Relaxed structures: In2SbGaAlAs5

A uniaxial stress strained In2SbGaAlAs5 along [001]. Positive strain is tensile. Indices refer to the conventional cell of the ordered crystal (Cm). The atoms and the rest of the lattice relaxed, so that the only stress is the imposed one.

In2SbGaAlAs5 (Cm), relaxed in r2SCAN (our DFT code):
{"group": "Cm", "cell": {"a": 21.127, "b": 4.18, "c": 6.174, "beta": 100.65}, "sites": [["Al", "2a", 0.2945, 0, 0.5124], ["As", "2a", 0.0009, 0, 0.0122], ["As", "2a", 0.0957, 0.5, 0.6185], ["As", "2a", 0.2059, 0, 0.1875], ["As", "2a", 0.2993, 0.5, 0.7188], ["As", "2a", 0.4097, 0, 0.4582], ["Ga", "2a", 0.499, 0, 0.7814], ["In", "2a", 0.1, 0, 0.3606], ["In", "2a", 0.2023, 0.5, 0.9254], ["Sb", "2a", 0.3925, 0.5, 0.175]]}

In2SbGaAlAs5 (Cm), relaxed in BEEF-vdW (VASP):
{"group": "Cm", "cell": {"a": 21.568, "b": 4.261, "c": 6.267, "beta": 100.9}, "sites": [["Al", "2a", 0.2052, 0.5, 0.4862], ["As", "2a", 0.0917, 0.5, 0.5461], ["As", "2a", 0.2001, 0, 0.2788], ["As", "2a", 0.2938, 0.5, 0.8092], ["As", "2a", 0.4042, 0, 0.3802], ["As", "2a", 0.4989, 0.5, 0.9883], ["Ga", "2a", 0.0015, 0.5, 0.2206], ["In", "2a", 0.2972, 0, 0.0724], ["In", "2a", 0.3998, 0.5, 0.6382], ["Sb", "2a", 0.1075, 0, 0.83]]}

In2SbGaAlAs5 (Cm), +1.5% uniaxial strain along [001], relaxed in r2SCAN (our DFT code):
{"group": "Cm", "cell": {"a": 21.036, "b": 4.155, "c": 6.266, "beta": 100.86}, "sites": [["Al", "2a", 0.294, 0, 0.5124], ["As", "2a", 0.001, 0, 0.0121], ["As", "2a", 0.0959, 0.5, 0.6186], ["As", "2a", 0.2059, 0, 0.1875], ["As", "2a", 0.2995, 0.5, 0.7196], ["As", "2a", 0.4096, 0, 0.4576], ["Ga", "2a", 0.4989, 0, 0.7807], ["In", "2a", 0.1, 0, 0.3606], ["In", "2a", 0.2026, 0.5, 0.9258], ["Sb", "2a", 0.3925, 0.5, 0.1751]]}

In2SbGaAlAs5 (Cm), +1.5% uniaxial strain along [001], relaxed in PBEsol (our DFT code):
{"group": "Cm", "cell": {"a": 20.812, "b": 4.157, "c": 6.228, "beta": 100.82}, "sites": [["Al", "2a", 0.2948, 0, 0.5111], ["As", "2a", 0.0966, 0.5, 0.6196], ["As", "2a", 0.2055, 0, 0.1875], ["As", "2a", 0.3025, 0.5, 0.7231], ["As", "2a", 0.4104, 0, 0.4541], ["As", "2a", 0.4997, 0.5, 0.0118], ["Ga", "2a", 0.4988, 0, 0.7828], ["In", "2a", 0.0986, 0, 0.3609], ["In", "2a", 0.2036, 0.5, 0.9269], ["Sb", "2a", 0.3895, 0.5, 0.1721]]}

In2SbGaAlAs5 (Cm), +1.5% uniaxial strain along [001], relaxed in BEEF-vdW (VASP):
{"group": "Cm", "cell": {"a": 21.466, "b": 4.235, "c": 6.362, "beta": 101.08}, "sites": [["Al", "2a", 0.2943, 0, 0.5137], ["As", "2a", 0.0011, 0, 0.0118], ["As", "2a", 0.096, 0.5, 0.62], ["As", "2a", 0.2063, 0, 0.1907], ["As", "2a", 0.3001, 0.5, 0.7217], ["As", "2a", 0.4082, 0, 0.4533], ["Ga", "2a", 0.4984, 0, 0.779], ["In", "2a", 0.1002, 0, 0.3618], ["In", "2a", 0.2031, 0.5, 0.928], ["Sb", "2a", 0.3924, 0.5, 0.1701]]}

In2SbGaAlAs5 (Cm), +3% uniaxial strain along [001], relaxed in r2SCAN (our DFT code):
{"group": "Cm", "cell": {"a": 20.944, "b": 4.131, "c": 6.358, "beta": 101.04}, "sites": [["Al", "2a", 0.2935, 0, 0.5123], ["As", "2a", 0.0011, 0, 0.0121], ["As", "2a", 0.096, 0.5, 0.6188], ["As", "2a", 0.2059, 0, 0.1874], ["As", "2a", 0.2996, 0.5, 0.7202], ["As", "2a", 0.4095, 0, 0.4571], ["Ga", "2a", 0.4989, 0, 0.7802], ["In", "2a", 0.1001, 0, 0.3606], ["In", "2a", 0.2029, 0.5, 0.926], ["Sb", "2a", 0.3925, 0.5, 0.1754]]}

In2SbGaAlAs5 (Cm), +3% uniaxial strain along [001], relaxed in PBEsol (our DFT code):
{"group": "Cm", "cell": {"a": 20.721, "b": 4.131, "c": 6.32, "beta": 101.01}, "sites": [["Al", "2a", 0.2943, 0, 0.5112], ["As", "2a", 0.0967, 0.5, 0.6197], ["As", "2a", 0.2056, 0, 0.1874], ["As", "2a", 0.3026, 0.5, 0.724], ["As", "2a", 0.4103, 0, 0.4536], ["As", "2a", 0.4999, 0.5, 0.0119], ["Ga", "2a", 0.4986, 0, 0.7822], ["In", "2a", 0.0987, 0, 0.3609], ["In", "2a", 0.2038, 0.5, 0.9272], ["Sb", "2a", 0.3895, 0.5, 0.1718]]}

In2SbGaAlAs5 (Cm), +3% uniaxial strain along [001], relaxed in BEEF-vdW (VASP):
{"group": "Cm", "cell": {"a": 21.37, "b": 4.211, "c": 6.456, "beta": 101.25}, "sites": [["Al", "2a", 0.2061, 0.5, 0.4865], ["As", "2a", 0.0918, 0.5, 0.5473], ["As", "2a", 0.1997, 0, 0.278], ["As", "2a", 0.2937, 0.5, 0.8094], ["As", "2a", 0.4039, 0, 0.3799], ["As", "2a", 0.4989, 0.5, 0.9881], ["Ga", "2a", 0.0017, 0.5, 0.2215], ["In", "2a", 0.2966, 0, 0.0717], ["In", "2a", 0.3999, 0.5, 0.6382], ["Sb", "2a", 0.1077, 0, 0.8295]]}

In2SbGaAlAs5 (Cm), +4.5% uniaxial strain along [001], relaxed in r2SCAN (our DFT code):
{"group": "Cm", "cell": {"a": 20.857, "b": 4.108, "c": 6.451, "beta": 101.22}, "sites": [["Al", "2a", 0.293, 0, 0.5121], ["As", "2a", 0.0012, 0, 0.0121], ["As", "2a", 0.0962, 0.5, 0.619], ["As", "2a", 0.206, 0, 0.1874], ["As", "2a", 0.2997, 0.5, 0.7205], ["As", "2a", 0.4094, 0, 0.4564], ["Ga", "2a", 0.4988, 0, 0.7797], ["In", "2a", 0.1001, 0, 0.3607], ["In", "2a", 0.2032, 0.5, 0.9264], ["Sb", "2a", 0.3925, 0.5, 0.1758]]}

In2SbGaAlAs5 (Cm), +4.5% uniaxial strain along [001], relaxed in PBEsol (our DFT code):
{"group": "Cm", "cell": {"a": 20.637, "b": 4.106, "c": 6.412, "beta": 101.21}, "sites": [["Al", "2a", 0.2938, 0, 0.5114], ["As", "2a", 0.0001, 0, 0.0119], ["As", "2a", 0.0968, 0.5, 0.6198], ["As", "2a", 0.2057, 0, 0.1875], ["As", "2a", 0.3027, 0.5, 0.7247], ["As", "2a", 0.4101, 0, 0.4531], ["Ga", "2a", 0.4985, 0, 0.7815], ["In", "2a", 0.0987, 0, 0.3609], ["In", "2a", 0.204, 0.5, 0.9275], ["Sb", "2a", 0.3896, 0.5, 0.1718]]}

In2SbGaAlAs5 (Cm), +4.5% uniaxial strain along [001], relaxed in BEEF-vdW (VASP):
{"group": "Cm", "cell": {"a": 21.272, "b": 4.189, "c": 6.55, "beta": 101.39}, "sites": [["Al", "2a", 0.2935, 0, 0.5131], ["As", "2a", 0.0011, 0, 0.0122], ["As", "2a", 0.0962, 0.5, 0.6203], ["As", "2a", 0.2064, 0, 0.1904], ["As", "2a", 0.3004, 0.5, 0.7219], ["As", "2a", 0.4082, 0, 0.452], ["Ga", "2a", 0.4982, 0, 0.7786], ["In", "2a", 0.1001, 0, 0.3619], ["In", "2a", 0.2037, 0.5, 0.9285], ["Sb", "2a", 0.3921, 0.5, 0.171]]}

In2SbGaAlAs5 (Cm), +4.5% uniaxial strain along [001], other dimensions held, relaxed in r2SCAN (our DFT code):
{"group": "Cm", "cell": {"a": 21.161, "b": 4.18, "c": 6.451, "beta": 101.12}, "sites": [["Al", "2a", 0.2071, 0.5, 0.4872], ["As", "2a", 0.0912, 0.5, 0.5434], ["As", "2a", 0.2017, 0, 0.2813], ["As", "2a", 0.2942, 0.5, 0.8129], ["As", "2a", 0.4041, 0, 0.3819], ["As", "2a", 0.4982, 0.5, 0.9881], ["Ga", "2a", 0.001, 0.5, 0.2213], ["In", "2a", 0.2973, 0, 0.0729], ["In", "2a", 0.3995, 0.5, 0.6385], ["Sb", "2a", 0.1058, 0, 0.8225]]}

In2SbGaAlAs5 (Cm), +4.5% uniaxial strain along [001], other dimensions held, relaxed in PBEsol (our DFT code):
{"group": "Cm", "cell": {"a": 20.922, "b": 4.186, "c": 6.412, "beta": 101.06}, "sites": [["Al", "2a", 0.2937, 0, 0.5128], ["As", "2a", 0.0008, 0, 0.0109], ["As", "2a", 0.0967, 0.5, 0.6189], ["As", "2a", 0.2056, 0, 0.1877], ["As", "2a", 0.3013, 0.5, 0.7236], ["As", "2a", 0.4093, 0, 0.4526], ["Ga", "2a", 0.4985, 0, 0.7798], ["In", "2a", 0.0992, 0, 0.3619], ["In", "2a", 0.2035, 0.5, 0.9289], ["Sb", "2a", 0.3914, 0.5, 0.1729]]}

In2SbGaAlAs5 (Cm), +4.5% uniaxial strain along [001], other dimensions held, relaxed in BEEF-vdW (VASP):
{"group": "Cm", "cell": {"a": 21.598, "b": 4.261, "c": 6.55, "beta": 101.36}, "sites": [["Al", "2a", 0.2934, 0, 0.5141], ["As", "2a", 0.0016, 0, 0.0116], ["As", "2a", 0.0961, 0.5, 0.6197], ["As", "2a", 0.2062, 0, 0.1908], ["As", "2a", 0.2992, 0.5, 0.7212], ["As", "2a", 0.4074, 0, 0.4517], ["Ga", "2a", 0.4983, 0, 0.7769], ["In", "2a", 0.1005, 0, 0.3627], ["In", "2a", 0.2033, 0.5, 0.9295], ["Sb", "2a", 0.3938, 0.5, 0.1718]]}
